MgCd6S3Se4 (R3m)

MgCd6S3Se4 was modelled from PbCd6S3Se4 (R3m; itself made from CdSe by substitution) by replacing Pb by Mg.

Structure relaxed by r2SCAN in the program VASP. Relaxed separately: PBEsol (VASP) and the machine-learned potential PET-OMAD-S.

Computing times, on virtual CPUs of a shared Intel Xeon server
Method | k-points | One run
r2SCAN (VASP) | 10×10×10 | 3.9 min on 16 CPUs
PBEsol (VASP) | 10×10×10 | 3.4 min on 8 CPUs
PET-OMAD-S | n/a | under 1 s on 1 CPU
One run is the wall time to compute the 14-atom cell from scratch, at fixed geometry with those k-points, plus any analysis of its bands, orbitals and charges, which differs between methods.

The formation energy's elemental references include the S8 molecule. The density of states is a broadened average over interpolated bands, and can be 20% or more from the value at the Fermi level itself.

Property | Method and value
Band gap (eV) | r2SCAN gives 0.27, PBEsol gives 0.00
Formation energy (eV/atom) | r2SCAN gives −0.787, PBEsol gives −0.607, PET-OMAD-S gives −0.613
Volume per atom (Å³) | r2SCAN gives 21.50, PBEsol gives 20.93, PET-OMAD-S gives 20.91
Bulk modulus (GPa) | PET-OMAD-S gives 72
Density of states within 0.4 eV of E_F (states/eV per atom) | PBEsol gives 0.19

At 0 K, PET-OMAD-S finds no imaginary vibration in a supercell of 56 atoms.

The crystal is trigonal (R3m). Its primitive cell in extended XYZ format, in Å:
14
Lattice="-3.9306 0 0 1.9653 -3.404 0 1.9653 1.1347 22.4947" pbc="T T T"
S 0 -2.269 17.566
S 0 0 14.445
S -1.965 -1.135 1.531
Se 1.965 -1.135 20.798
Se 1.965 -1.135 11.479
Se 0 -2.269 8.116
Se 0 0 4.762
Cd 0 -2.269 22.479
Cd 0 0 19.134
Cd 1.965 -1.135 16.027
Cd 0 0 9.798
Cd -1.965 -1.135 6.446
Cd 0 -2.269 3.097
Mg 0 -2.269 13.033